Relaxed structures: Ti3Ni4As4

One point defect at a time was put into Ti3Ni4As4: Ti vacancy (site 2 of 2); Ni-on-Ti antisite (site 2 of 2); He interstitial. The perfect cell has 33 atoms. Its lattice was held, and the atoms relaxed.

A neutral Ti vacancy (site 2 of 2) in Ti3Ni4As4 (I-42m), 33-atom cell, relaxed in r2SCAN:
32
Lattice="-2.789 2.789 -5.5166 -2.789 2.789 5.5166 5.578 11.1561 0" pbc="T T T"
As 0.017 8.393 -5.505
Ni -1.39 6.994 -4.134
Ni 1.451 9.763 -4.091
Ti -2.789 5.578 -2.814
As 0.007 5.567 -2.833
Ti 0.005 8.357 -2.753
As 0 11.156 -2.801
Ti 2.831 11.196 -2.734
As 2.77 13.955 -2.708
Ni -1.349 4.167 -1.46
Ni 1.354 6.945 -1.375
Ni -1.364 9.772 -1.372
Ni 1.364 12.54 -1.372
As -2.789 5.578 -0.079
Ti 0.006 0.055 -0.017
As 0 2.789 -0.029
Ti -0.006 5.523 -0.017
As -0.037 8.338 0.023
As 2.772 11.13 0.011
Ti 0 11.156 0.028
As 0.037 13.974 0.023
Ni -4.153 4.303 1.415
Ni -1.425 6.853 1.415
Ni 1.338 9.76 1.425
Ni 4.179 12.529 1.382
As -2.796 2.8 2.683
As 0.019 5.568 2.809
Ti -0.042 8.327 2.783
Ti 2.784 11.166 2.763
As 0 11.156 2.861
Ni -1.44 4.2 4.056
Ni 1.435 12.578 4.142

A neutral Ti vacancy (site 2 of 2) in Ti3Ni4As4 (I-42m), 33-atom cell, relaxed in PBEsol:
32
Lattice="-2.7744 2.7744 -5.4877 -2.7744 2.7744 5.4877 5.5488 11.0976 0" pbc="T T T"
As 0.018 8.354 -5.476
Ni -1.378 6.954 -4.12
Ni 1.443 9.716 -4.072
Ti -2.774 5.549 -2.799
As 0.008 5.536 -2.821
As 0 11.098 -2.788
Ti 0.007 8.315 -2.739
Ti 2.819 11.141 -2.721
As 2.754 13.885 -2.69
Ni -1.34 4.14 -1.455
Ni 1.348 6.913 -1.363
Ni -1.362 9.719 -1.361
Ni 1.362 12.476 -1.361
As -2.774 5.549 -0.083
Ti 0.006 0.055 -0.016
As 0 2.774 -0.033
Ti -0.006 5.494 -0.016
As -0.044 8.291 0.025
Ti 0 11.098 0.028
As 2.757 11.067 0.012
As 0.044 13.904 0.025
Ni -4.122 4.289 1.412
Ni -1.426 6.809 1.412
Ni 1.331 9.705 1.415
Ni 4.152 12.467 1.368
As -2.783 2.787 2.666
Ti 2.767 11.106 2.749
As 0.02 5.535 2.798
Ti -0.044 8.28 2.767
As 0 11.098 2.851
Ni -1.435 4.183 4.033
Ni 1.427 12.508 4.125

A neutral Ni-on-Ti antisite (site 2 of 2) in Ti3Ni4As4 (I-42m), 33-atom cell, spin-polarized, relaxed in r2SCAN:
33
Lattice="-2.789 2.789 -5.5166 -2.789 2.789 5.5166 5.578 11.1561 0" pbc="T T T"
As 0.009 8.38 -5.513
Ni -1.406 6.999 -4.128
Ni 1.437 9.749 -4.108
Ti -2.789 5.578 -2.782
As 0.003 5.585 -2.829
Ti 0.006 8.371 -2.757
As 0 11.156 -2.819
Ti 2.808 11.171 -2.747
As 2.777 13.954 -2.695
Ni -1.347 4.189 -1.434
Ni 1.363 6.95 -1.389
Ni -1.368 9.783 -1.39
Ni 1.368 12.529 -1.39
Ti -0.002 0.015 -0.005
As 0 2.789 -0.004
As -2.789 5.578 -0.027
Ti 0.002 5.564 -0.005
As -0.021 8.354 0.013
As 2.78 11.143 0.004
Ti 0 11.156 0.011
As 0.021 13.958 0.013
Ni -4.181 4.25 1.41
Ni -1.397 6.906 1.41
Ni 1.352 9.774 1.409
Ni 4.195 12.524 1.389
As 2.786 13.938 2.687
Ni -2.789 5.578 2.759
As 0.012 5.569 2.822
Ti -0.019 8.352 2.769
As 0 11.156 2.842
Ti 2.783 11.153 2.759
Ni -1.442 4.178 4.083
Ni 1.426 12.573 4.128

A neutral Ni-on-Ti antisite (site 2 of 2) in Ti3Ni4As4 (I-42m), 33-atom cell, spin-polarized, relaxed in PBEsol:
33
Lattice="-2.7744 2.7744 -5.4877 -2.7744 2.7744 5.4877 5.5488 11.0976 0" pbc="T T T"
Ni -1.392 6.955 -4.113
Ni 1.429 9.701 -4.09
Ti -2.774 5.549 -2.769
As 0.004 5.547 -2.817
As 0 11.098 -2.808
As -2.784 2.787 -2.68
Ti 0.007 8.325 -2.745
Ti 2.794 11.114 -2.733
Ni -1.353 4.172 -1.417
Ni 1.356 6.916 -1.379
Ni -1.364 9.728 -1.382
Ni 1.364 12.467 -1.382
Ti -0.004 0.016 -0.004
As 0 2.774 -0.015
As -2.774 5.549 -0.018
Ti 0.004 5.532 -0.004
As -0.024 8.309 0.012
As -2.764 11.111 0.003
Ti 0 11.098 0.009
As 2.764 11.084 0.003
As 0.024 13.886 0.012
Ni -4.161 4.226 1.4
Ni -1.388 6.872 1.4
Ni 1.345 9.72 1.398
Ni 4.166 12.466 1.375
Ti 2.768 11.096 2.743
As 2.77 13.873 2.67
Ni -2.774 5.549 2.756
As 0.01 5.537 2.808
Ti -0.019 8.307 2.755
As 0 11.098 2.83
Ni -1.421 4.151 4.071
Ni 1.418 12.505 4.109

A neutral He interstitial in Ti3Ni4As4 (I-42m), 33-atom cell, relaxed in r2SCAN:
{"group": "Fmm2", "cell": {"a": 7.889, "b": 23.666, "c": 11.033}, "sites": [["As", "4a", 0, 0, 0.2537], ["As", "4a", 0, 0, 0.7442], ["As", "8b", 0.25, 0.25, 0], ["As", "8c", 0, 0.1667, 0.2436], ["As", "8c", 0, 0.1673, 0.7575], ["As", "16e", 0.2478, 0.0843, 0], ["He", "4a", 0, 0, 0.4996], ["Ni", "8c", 0, 0.082, 0.1271], ["Ni", "8c", 0, 0.0866, 0.6291], ["Ni", "8c", 0, 0.2484, 0.6271], ["Ni", "8d", 0.2419, 0, 0.8712], ["Ni", "16e", 0.2449, 0.167, 0.3728], ["Ti", "4a", 0, 0, 0.9997], ["Ti", "8b", 0.25, 0.25, 0.2497], ["Ti", "8c", 0, 0.1669, 0.5002], ["Ti", "16e", 0.2498, 0.0835, 0.7502]]}

A neutral He interstitial in Ti3Ni4As4 (I-42m), 33-atom cell, relaxed in PBEsol:
{"group": "Fmm2", "cell": {"a": 7.847, "b": 23.542, "c": 10.975}, "sites": [["As", "4a", 0, 0, 0.2564], ["As", "4a", 0, 0, 0.7458], ["As", "8b", 0.25, 0.25, 0.5], ["As", "8c", 0, 0.1667, 0.7567], ["As", "8c", 0, 0.1673, 0.2422], ["As", "16e", 0.2481, 0.0842, 0], ["He", "4a", 0, 0, 0.5004], ["Ni", "8c", 0, 0.0822, 0.8733], ["Ni", "8c", 0, 0.0865, 0.3711], ["Ni", "8c", 0, 0.2486, 0.3733], ["Ni", "8d", 0.2422, 0, 0.1285], ["Ni", "16e", 0.2453, 0.1669, 0.6269], ["Ti", "4a", 0, 0, 0.0002], ["Ti", "8b", 0.25, 0.25, 0.2503], ["Ti", "8c", 0, 0.1669, 0.4999], ["Ti", "16e", 0.2499, 0.0835, 0.2499]]}
